Relaxed structures: AlSe

In a sheet of AlSe, every Se atom was replaced by S or Te. Each began in the structure of AlSe, and the atoms and the in-plane lattice relaxed within its symmetry.

A sheet of AlSe, relaxed in r2SCAN (VASP):
4
Lattice="3.7637 0 0 -1.8818 4.9898 0 0 0 16.1288" pbc="T T F"
Se 0 2.853 6.474
Al 1.882 3.745 7.768
Al 0 1.244 8.361
Se 1.882 2.137 9.654

A sheet of AlSe, relaxed in PBEsol (VASP):
4
Lattice="3.7281 0 0 -1.8641 4.9959 0 0 0 16.1288" pbc="T T F"
Se 0 2.844 6.455
Al 1.864 3.749 7.774
Al 0 1.247 8.354
Se 1.864 2.151 9.674

A sheet of AlSe, relaxed in LDA (GPAW):
4
Lattice="3.6968 0 0 -1.8484 4.9595 0 0 0 16.1288" pbc="T T F"
Se 0 2.822 6.468
Al 1.848 3.725 7.773
Al 0 1.235 8.356
Se 1.848 2.138 9.66

A sheet of AlSe, relaxed in LAK (VASP):
4
Lattice="3.7952 0 0 -1.8976 5.009 0 0 0 16.1288" pbc="T T F"
Se 0 2.868 6.479
Al 1.898 3.76 7.765
Al 0 1.249 8.363
Se 1.898 2.141 9.65

A sheet of AlS, relaxed in r2SCAN (VASP):
4
Lattice="3.5945 0 0 -1.7972 4.9166 0 0 0 16.0731" pbc="T T F"
S 0 2.801 6.579
Al 1.797 3.668 7.741
Al 0 1.248 8.332
S 1.797 2.116 9.494

A sheet of AlS, relaxed in PBEsol (VASP):
4
Lattice="3.5627 0 0 -1.7813 4.9264 0 0 0 16.0731" pbc="T T F"
S 0 2.794 6.562
Al 1.781 3.675 7.746
Al 0 1.251 8.327
S 1.781 2.132 9.512

A sheet of AlS, relaxed in LAK (VASP):
4
Lattice="3.6244 0 0 -1.8122 4.9332 0 0 0 16.0731" pbc="T T F"
S 0 2.819 6.593
Al 1.812 3.68 7.739
Al 0 1.253 8.334
S 1.812 2.114 9.48

A sheet of AlS, relaxed in LDA (CP2K):
4
Lattice="3.5261 0 0 -1.7631 4.8752 0 0 0 16.0731" pbc="T T F"
S 0 2.762 6.577
Al 1.763 3.641 7.745
Al 0 1.234 8.328
S 1.763 2.113 9.496

A sheet of AlTe, relaxed in r2SCAN (VASP):
4
Lattice="4.084 0 0 -2.042 5.0996 0 0 0 16.4218" pbc="T T F"
Te 0 2.95 6.422
Al 2.042 3.864 7.905
Al 0 1.236 8.517
Te 2.042 2.15 10

A sheet of AlTe, relaxed in PBEsol (VASP):
4
Lattice="4.0404 0 0 -2.0202 5.0925 0 0 0 16.4218" pbc="T T F"
Te 0 2.936 6.408
Al 2.02 3.854 7.913
Al 0 1.238 8.509
Te 2.02 2.156 10.014

A sheet of AlTe, relaxed in LDA (GPAW):
4
Lattice="4.0007 0 0 -2.0003 5.0414 0 0 0 16.4218" pbc="T T F"
Te 0 2.903 6.421
Al 2 3.818 7.909
Al 0 1.224 8.512
Te 2 2.139 10.001

A sheet of AlTe, relaxed in LAK (VASP):
4
Lattice="4.1234 0 0 -2.0617 5.1448 0 0 0 16.4218" pbc="T T F"
Te 0 2.976 6.422
Al 2.062 3.902 7.902
Al 0 1.242 8.519
Te 2.062 2.168 10

A sheet of AlS, held on the lattice of AlSe, relaxed in r2SCAN (VASP):
4
Lattice="3.7637 0 0 -1.8819 4.9899 0 0 0 16.1288" pbc="T T F"
S 0 2.897 6.668
Al 1.882 3.723 7.788
Al 0 1.267 8.341
S 1.882 2.093 9.461

A sheet of AlS, held on the lattice of AlSe, relaxed in PBEsol (VASP):
4
Lattice="3.7282 0 0 -1.8641 4.9958 0 0 0 16.1288" pbc="T T F"
S 0 2.889 6.648
Al 1.864 3.728 7.792
Al 0 1.268 8.337
S 1.864 2.107 9.48

A sheet of AlS, held on the lattice of AlSe, relaxed in LAK (VASP):
4
Lattice="3.7952 0 0 -1.8976 5.0088 0 0 0 16.1288" pbc="T T F"
S 0 2.914 6.682
Al 1.898 3.737 7.785
Al 0 1.272 8.344
S 1.898 2.094 9.447

A sheet of AlS, held on the lattice of AlSe, relaxed in LDA (CP2K):
4
Lattice="3.6996 0 0 -1.8498 4.9499 0 0 0 16.1288" pbc="T T F"
S 0 2.862 6.666
Al 1.85 3.698 7.792
Al 0 1.252 8.336
S 1.85 2.088 9.463
